Crystal record: CsAuZrF6 (C2)

This crystal was built from CsInZrF6 (C2) by replacing In by Au.

Our DFT code relaxed the cell in PBEsol, with our DFT code's soft PAW datasets, plane waves to 420 eV, Gaussian smearing of 0.02 eV. That geometry also served for the hybrid HSE06 (our DFT code). A copy was also relaxed with the machine-learned potential PET-MAD-S 1.6.

Computing times, on virtual CPUs of a shared AMD EPYC server
Method | k-points | One run
PBEsol (our DFT code) | 5×5×5 | 47 s on 1 CPU
r2SCAN (our DFT code) | 5×5×5 | 46 s on 1 CPU
SCAN0 (VASP) | 3×3×3 | not given
HSE06 (our DFT code) | 3×3×3 | 62 s on 1 CPU
HSE06+BSE (VASP) | 4×4×4 | not given
PET-MAD-S 1.6 | n/a | under 1 s on 1 CPU
One run is the wall time to compute the 9-atom cell from scratch, at fixed geometry with those k-points, plus any analysis of its bands, orbitals and charges, which differs between methods. The time of a method with +BSE in its name includes its semilocal bands and screening, but not the run whose gap it borrows.

A machine-learned potential finds that this structure, once disturbed, distorts and gains at least 42 meV per atom.

The crystal is monoclinic, C2 (No. 5), with a = 6.236 Å, b = 10.688 Å, c = 5.953 Å, β = 92.8°. Its sites are F 4c (0.093, 0.4746, 0.704), 4c (0.103, 0.2078, 0.732), 4c (0.295, 0.3309, 0.370); Zr 2b (0, 0.3278, 1/2); Au 2b (0, 0.6579, 1/2); Cs 2a (0, 0.9822, 0). Cs has 6 F at 2.98 to 3.06 Å; Zr has 6 F at 1.97 to 2.05 Å; Au has 4 F at 2.36 Å.

Band gap (eV): PBEsol gives 1.75, HSE06 gives 3.64
Formation energy (eV/atom): PBEsol gives −2.727, PET-MAD-S 1.6 gives −3.009
Volume per atom (Å³): PBEsol gives 22.02, PET-MAD-S 1.6 gives 21.85
Harmonic-mean electron mass (m_e): PBEsol gives 0.981
Mean electronic permittivity: PBEsol gives 2.29
Highest TO phonon at Γ (cm⁻¹): PBEsol gives 568, PET-MAD-S 1.6 gives 578

In PBEsol the gap is direct; the valence edge is mainly Au d. Local-orbital optB88-vdW in the program CP2K has no result, as its relaxation didn't settle in 14 steps. Excitons were added by the Bethe-Salpeter equation (HSE06+BSE, in VASP), on r2SCAN bands moved rigidly to the gap of HSE06. In tests, such excitons' binding energies lay 10 to 90% above those of published calculations. The ions are held still. In a polar crystal their screening weakens the real binding, at times severalfold if it is well under 1 eV. In HSE06+BSE, the lowest direct exciton's binding energy is 3.20 eV. The binding energy counts from the smallest direct gap, and that exciton is dark or weak.

At 0 K, PBEsol finds it unstable, with imaginary vibration at the zone centre (down to 158i cm⁻¹).